Relaxed structures: NbS2

Sheets with different numbers of (0001) layers were taken from layered NbS2, stacked as in the bulk. Each sheet stands free in vacuum, and its atoms and in-plane lattice relaxed.

NbS2 (R-3m), relaxed in PBE+D3(BJ) (GPAW):
{"group": "R-3m", "cell": {"a": 3.318, "c": 17.783}, "sites": [["Nb", "3a", 0, 0, 0], ["S", "6c", 0, 0, 0.246]]}

A sheet of NbS2 (R-3m), 1 layer, relaxed in PBE+D3(BJ) (GPAW):
3
Lattice="3.3346 0 0 -1.6673 2.8879 0 0 0 16.108" pbc="T T F"
S 1.667 0.963 6.505
Nb 0 0 8.054
S 0 1.925 9.603

A sheet of NbS2 (R-3m), 1 layer, relaxed in LDA (Quantum ESPRESSO):
3
Lattice="3.3031 0 0 -1.6516 2.8606 0 0 0 16.108" pbc="T T F"
S 1.652 0.954 6.52
Nb 0 0 8.054
S 0 1.907 9.588

A sheet of NbS2 (R-3m), 2 layers, relaxed in PBE+D3(BJ) (GPAW):
6
Lattice="3.3262 0 0 -1.6631 2.8805 0 0 0 22.0482" pbc="T T F"
S 1.663 0.96 6.486
Nb 0 0 8.043
S 0 1.92 9.591
S 0 0 12.457
Nb 0 1.92 14.005
S 1.663 0.96 15.562

A sheet of NbS2 (R-3m), 2 layers, relaxed in LDA (Quantum ESPRESSO):
6
Lattice="3.2972 0 0 -1.6486 2.8555 0 0 0 22.0482" pbc="T T F"
S 1.649 0.952 6.522
Nb 0 0 8.063
S 0 1.904 9.602
S 0 0 12.446
Nb 0 1.904 13.985
S 1.649 0.952 15.526

A sheet of NbS2 (R-3m), 3 layers, relaxed in PBE+D3(BJ) (GPAW):
9
Lattice="3.3229 0 0 -1.6615 2.8777 0 0 0 27.9884" pbc="T T F"
S 1.661 0.959 6.487
Nb 0 0 8.046
S 0 1.918 9.594
S 0 0 12.442
Nb 0 1.918 13.994
S 1.661 0.959 15.546
S 0 1.918 18.394
Nb 1.661 0.959 19.943
S 0 0 21.501

A sheet of NbS2 (R-3m), 3 layers, relaxed in LDA (Quantum ESPRESSO):
9
Lattice="3.2956 0 0 -1.6478 2.854 0 0 0 27.9884" pbc="T T F"
S 1.648 0.951 6.527
Nb 0 0 8.069
S 0 1.903 9.608
S 0 0 12.451
Nb 0 1.903 13.994
S 1.648 0.951 15.537
S 0 1.903 18.38
Nb 1.648 0.951 19.919
S 0 0 21.462

A sheet of NbS2 (R-3m), 4 layers, relaxed in PBE+D3(BJ) (GPAW):
12
Lattice="3.3213 0 0 -1.6607 2.8764 0 0 0 33.9285" pbc="T T F"
S 1.661 0.959 6.481
Nb 0 0 8.04
S 0 1.918 9.589
S 0 0 12.439
Nb 0 1.918 13.993
S 1.661 0.959 15.545
S 0 1.918 18.384
Nb 1.661 0.959 19.936
S 0 0 21.489
S 1.661 0.959 24.339
Nb 0 0 25.889
S 0 1.918 27.448

A sheet of NbS2 (R-3m), 4 layers, relaxed in LDA (Quantum ESPRESSO):
12
Lattice="3.2939 0 0 -1.6469 2.8526 0 0 0 33.9285" pbc="T T F"
S 1.647 0.951 6.53
Nb 0 0 8.073
S 0 1.902 9.613
S 0 0 12.456
Nb 0 1.902 14.001
S 1.647 0.951 15.544
S 0 1.902 18.384
Nb 1.647 0.951 19.928
S 0 0 21.472
S 1.647 0.951 24.316
Nb 0 0 25.856
S 0 1.902 27.399
